Relaxed structures: BeZnSe2

One point defect at a time was put into BeZnSe2: Zn vacancy; Be-on-Zn antisite; H interstitial. The perfect cell has 28 atoms. Its lattice was held, and the atoms relaxed.

BeZnSe2 (R3m), relaxed in r2SCAN (VASP):
{"group": "R3m", "cell": {"a": 3.833, "c": 18.856}, "sites": [["Be", "3a", 0, 0, 0.5002], ["Se", "3a", 0, 0, 0.1305], ["Se", "3a", 0, 0, 0.6181], ["Zn", "3a", 0, 0, 0.0012]]}

A neutral Zn vacancy in BeZnSe2 (R3m), 28-atom cell, spin-polarized, relaxed in r2SCAN (VASP):
{"group": "R3", "cell": {"a": 10.142, "c": 18.856}, "sites": [["Be", "3a", 0, 0, 0.4996], ["Be", "9b", 0.0464, 0.8156, 0.1662], ["Be", "9b", 0.1444, 0.4302, 0.5013], ["Se", "3a", 0, 0, 0.13], ["Se", "3a", 0, 0, 0.6186], ["Se", "9b", 0.0491, 0.8091, 0.7964], ["Se", "9b", 0.0517, 0.8114, 0.2858], ["Se", "9b", 0.1418, 0.4279, 0.131], ["Se", "9b", 0.1588, 0.4506, 0.6186], ["Zn", "9b", 0.0586, 0.811, 0.6666], ["Zn", "9b", 0.1392, 0.419, 0.0009]]}

A neutral Zn vacancy in BeZnSe2 (R3m), 28-atom cell, spin-polarized, relaxed in PBEsol (VASP):
{"group": "R3", "cell": {"a": 10.083, "c": 18.755}, "sites": [["Be", "3a", 0, 0, 0.5007], ["Be", "9b", 0.0475, 0.2362, 0.1654], ["Be", "9b", 0.1494, 0.7131, 0.5007], ["Se", "3a", 0, 0, 0.3815], ["Se", "3a", 0, 0, 0.8717], ["Se", "9b", 0.0401, 0.2104, 0.0477], ["Se", "9b", 0.0471, 0.2391, 0.5352], ["Se", "9b", 0.1424, 0.7159, 0.87], ["Se", "9b", 0.1449, 0.7188, 0.3811], ["Zn", "9b", 0.0541, 0.2486, 0.6656], ["Zn", "9b", 0.1448, 0.7267, 0.0001]]}

A neutral Be-on-Zn antisite in BeZnSe2 (R3m), 28-atom cell, relaxed in r2SCAN (VASP):
{"group": "R3", "cell": {"a": 10.142, "c": 18.856}, "sites": [["Be", "3a", 0, 0, 0.5011], ["Be", "3a", 0, 0, 0.9988], ["Be", "9b", 0.0482, 0.8118, 0.1652], ["Be", "9b", 0.1451, 0.4318, 0.5019], ["Se", "3a", 0, 0, 0.1219], ["Se", "3a", 0, 0, 0.6191], ["Se", "9b", 0.0473, 0.809, 0.7971], ["Se", "9b", 0.0503, 0.8129, 0.2839], ["Se", "9b", 0.141, 0.4287, 0.1316], ["Se", "9b", 0.1546, 0.444, 0.6213], ["Zn", "9b", 0.0501, 0.8081, 0.667], ["Zn", "9b", 0.1427, 0.4252, 0.0016]]}

A neutral Be-on-Zn antisite in BeZnSe2 (R3m), 28-atom cell, relaxed in PBEsol (VASP):
{"group": "R3", "cell": {"a": 10.083, "c": 18.755}, "sites": [["Be", "3a", 0, 0, 0.0008], ["Be", "3a", 0, 0, 0.4993], ["Be", "9b", 0.0466, 0.2349, 0.1649], ["Be", "9b", 0.1452, 0.7147, 0.5017], ["Se", "3a", 0, 0, 0.3812], ["Se", "3a", 0, 0, 0.8781], ["Se", "9b", 0.0439, 0.2222, 0.0455], ["Se", "9b", 0.0456, 0.238, 0.5348], ["Se", "9b", 0.1423, 0.7139, 0.8693], ["Se", "9b", 0.1463, 0.717, 0.383], ["Zn", "9b", 0.0509, 0.2419, 0.6649], ["Zn", "9b", 0.1416, 0.7168, 0.9995]]}

A neutral H interstitial in BeZnSe2 (R3m), 28-atom cell, spin-polarized, relaxed in r2SCAN (VASP):
{"group": "R3", "cell": {"a": 10.142, "c": 18.856}, "sites": [["Be", "3a", 0, 0, 0.4988], ["Be", "9b", 0.0448, 0.8095, 0.173], ["Be", "9b", 0.1439, 0.4325, 0.5057], ["H", "3a", 0, 0, 0.4159], ["Se", "3a", 0, 0, 0.1363], ["Se", "3a", 0, 0, 0.6196], ["Se", "9b", 0.0459, 0.8089, 0.8018], ["Se", "9b", 0.0471, 0.8096, 0.2908], ["Se", "9b", 0.135, 0.4184, 0.1365], ["Se", "9b", 0.1439, 0.4293, 0.6233], ["Zn", "3a", 0, 0, 0.0071], ["Zn", "9b", 0.0474, 0.8113, 0.672], ["Zn", "9b", 0.1416, 0.427, 0.007]]}

A neutral H interstitial in BeZnSe2 (R3m), 28-atom cell, spin-polarized, relaxed in PBEsol (VASP):
{"group": "R3", "cell": {"a": 10.083, "c": 18.755}, "sites": [["Be", "3a", 0, 0, 0.5026], ["Be", "9b", 0.0449, 0.2343, 0.1609], ["Be", "9b", 0.1425, 0.7112, 0.4938], ["H", "3a", 0, 0, 0.5871], ["Se", "3a", 0, 0, 0.381], ["Se", "3a", 0, 0, 0.8633], ["Se", "9b", 0.0475, 0.2375, 0.0433], ["Se", "9b", 0.0497, 0.2474, 0.5296], ["Se", "9b", 0.1424, 0.7127, 0.8644], ["Se", "9b", 0.1425, 0.7139, 0.3761], ["Zn", "3a", 0, 0, 0.9927], ["Zn", "9b", 0.0476, 0.2385, 0.6592], ["Zn", "9b", 0.1454, 0.7143, 0.9943]]}
